Relaxed structures: Hf2RuCu

In Hf2RuCu, every Cu atom was replaced by Zn, Rh or Au. Each began in the structure of Hf2RuCu, and the atoms and the lattice relaxed within its symmetry.

Hf2RuCu (Fm-3m), relaxed in LDA (GPAW):
{"group": "Fm-3m", "cell": {"a": 6.362}, "sites": [["Cu", "4b", 0, 0, 0.5], ["Hf", "8c", 0.25, 0.25, 0.25], ["Ru", "4a", 0, 0, 0]]}

Hf2RuCu (Fm-3m), relaxed in TM (VASP):
{"group": "Fm-3m", "cell": {"a": 6.43}, "sites": [["Cu", "4b", 0, 0, 0.5], ["Hf", "8c", 0.25, 0.25, 0.25], ["Ru", "4a", 0, 0, 0]]}

Hf2RuCu (Fm-3m), relaxed in r2SCAN+D3(BJ)+SOC (our DFT code):
{"group": "Fm-3m", "cell": {"a": 6.431}, "sites": [["Cu", "4b", 0, 0, 0.5], ["Hf", "8c", 0.25, 0.25, 0.25], ["Ru", "4a", 0, 0, 0]]}

Hf2RuCu (Fm-3m), relaxed in optB88-vdW (CP2K):
{"group": "Fm-3m", "cell": {"a": 6.496}, "sites": [["Cu", "4b", 0, 0, 0.5], ["Hf", "8c", 0.25, 0.25, 0.25], ["Ru", "4a", 0, 0, 0]]}

Hf2RuZn (Fm-3m), relaxed in PBEsol (our DFT code):
{"group": "Fm-3m", "cell": {"a": 6.489}, "sites": [["Hf", "8c", 0.25, 0.25, 0.25], ["Ru", "4a", 0, 0, 0], ["Zn", "4b", 0, 0, 0.5]]}

Hf2RuZn (Fm-3m), relaxed in LDA (GPAW):
{"group": "Fm-3m", "cell": {"a": 6.425}, "sites": [["Hf", "8c", 0.25, 0.25, 0.25], ["Ru", "4a", 0, 0, 0], ["Zn", "4b", 0, 0, 0.5]]}

Hf2RuZn (Fm-3m), relaxed in TM (VASP):
{"group": "Fm-3m", "cell": {"a": 6.495}, "sites": [["Hf", "8c", 0.25, 0.25, 0.25], ["Ru", "4a", 0, 0, 0], ["Zn", "4b", 0, 0, 0.5]]}

Hf2RuZn (Fm-3m), relaxed in r2SCAN+D3(BJ)+SOC (our DFT code):
{"group": "Fm-3m", "cell": {"a": 6.5}, "sites": [["Hf", "8c", 0.25, 0.25, 0.25], ["Ru", "4a", 0, 0, 0], ["Zn", "4b", 0, 0, 0.5]]}

Hf2RuZn (Fm-3m), relaxed in HSE06 (our DFT code):
{"group": "Fm-3m", "cell": {"a": 6.55}, "sites": [["Hf", "8c", 0.25, 0.25, 0.25], ["Ru", "4a", 0, 0, 0], ["Zn", "4b", 0, 0, 0.5]]}

Hf2RuRh (Fm-3m), relaxed in TM (VASP):
{"group": "Fm-3m", "cell": {"a": 6.452}, "sites": [["Hf", "8c", 0.25, 0.25, 0.25], ["Rh", "4b", 0, 0, 0.5], ["Ru", "4a", 0, 0, 0]]}

Hf2RuRh (Fm-3m), relaxed in r2SCAN+D3(BJ)+SOC (our DFT code):
{"group": "Fm-3m", "cell": {"a": 6.453}, "sites": [["Hf", "8c", 0.25, 0.25, 0.25], ["Rh", "4b", 0, 0, 0.5], ["Ru", "4a", 0, 0, 0]]}

Hf2RuAu (Fm-3m), unstable to distortion according to a learned potential, relaxed in PBEsol (our DFT code):
{"group": "Fm-3m", "cell": {"a": 6.581}, "sites": [["Au", "4b", 0, 0, 0.5], ["Hf", "8c", 0.25, 0.25, 0.25], ["Ru", "4a", 0, 0, 0]]}

Hf2RuAu (Fm-3m), unstable to distortion according to a learned potential, relaxed in LDA (GPAW):
{"group": "Fm-3m", "cell": {"a": 6.529}, "sites": [["Au", "4b", 0, 0, 0.5], ["Hf", "8c", 0.25, 0.25, 0.25], ["Ru", "4a", 0, 0, 0]]}

Hf2RuAu (Fm-3m), unstable to distortion according to a learned potential, relaxed in TM (VASP):
{"group": "Fm-3m", "cell": {"a": 6.585}, "sites": [["Au", "4b", 0, 0, 0.5], ["Hf", "8c", 0.25, 0.25, 0.25], ["Ru", "4a", 0, 0, 0]]}

Hf2RuAu (Fm-3m), unstable to distortion according to a learned potential, relaxed in r2SCAN+D3(BJ)+SOC (our DFT code):
{"group": "Fm-3m", "cell": {"a": 6.59}, "sites": [["Au", "4b", 0, 0, 0.5], ["Hf", "8c", 0.25, 0.25, 0.25], ["Ru", "4a", 0, 0, 0]]}

Hf2RuAu (Fm-3m), unstable to distortion according to a learned potential, relaxed in HSE06 (our DFT code):
{"group": "Fm-3m", "cell": {"a": 6.636}, "sites": [["Au", "4b", 0, 0, 0.5], ["Hf", "8c", 0.25, 0.25, 0.25], ["Ru", "4a", 0, 0, 0]]}

Hf2RuAu (Fm-3m), unstable to distortion according to a learned potential, relaxed in optB88-vdW (CP2K):
{"group": "Fm-3m", "cell": {"a": 6.651}, "sites": [["Au", "4b", 0, 0, 0.5], ["Hf", "8c", 0.25, 0.25, 0.25], ["Ru", "4a", 0, 0, 0]]}

Hf2RuAu (Fm-3m), held on the lattice of Hf2RuCu, relaxed in r2SCAN (our DFT code):
{"group": "Fm-3m", "cell": {"a": 6.465}, "sites": [["Au", "4b", 0, 0, 0.5], ["Hf", "8c", 0.25, 0.25, 0.25], ["Ru", "4a", 0, 0, 0]]}

Hf2RuAu (Fm-3m), held on the lattice of Hf2RuCu, relaxed in PBEsol (our DFT code):
{"group": "Fm-3m", "cell": {"a": 6.422}, "sites": [["Au", "4b", 0, 0, 0.5], ["Hf", "8c", 0.25, 0.25, 0.25], ["Ru", "4a", 0, 0, 0]]}

Hf2RuAu (Fm-3m), held on the lattice of Hf2RuCu, relaxed in LDA (GPAW):
{"group": "Fm-3m", "cell": {"a": 6.362}, "sites": [["Au", "4b", 0, 0, 0.5], ["Hf", "8c", 0.25, 0.25, 0.25], ["Ru", "4a", 0, 0, 0]]}

Hf2RuAu (Fm-3m), held on the lattice of Hf2RuCu, relaxed in TM (VASP):
{"group": "Fm-3m", "cell": {"a": 6.429}, "sites": [["Au", "4b", 0, 0, 0.5], ["Hf", "8c", 0.25, 0.25, 0.25], ["Ru", "4a", 0, 0, 0]]}

Hf2RuAu (Fm-3m), held on the lattice of Hf2RuCu, relaxed in r2SCAN+D3(BJ)+SOC (our DFT code):
{"group": "Fm-3m", "cell": {"a": 6.431}, "sites": [["Au", "4b", 0, 0, 0.5], ["Hf", "8c", 0.25, 0.25, 0.25], ["Ru", "4a", 0, 0, 0]]}

Hf2RuAu (Fm-3m), held on the lattice of Hf2RuCu, relaxed in HSE06 (our DFT code):
{"group": "Fm-3m", "cell": {"a": 6.482}, "sites": [["Au", "4b", 0, 0, 0.5], ["Hf", "8c", 0.25, 0.25, 0.25], ["Ru", "4a", 0, 0, 0]]}
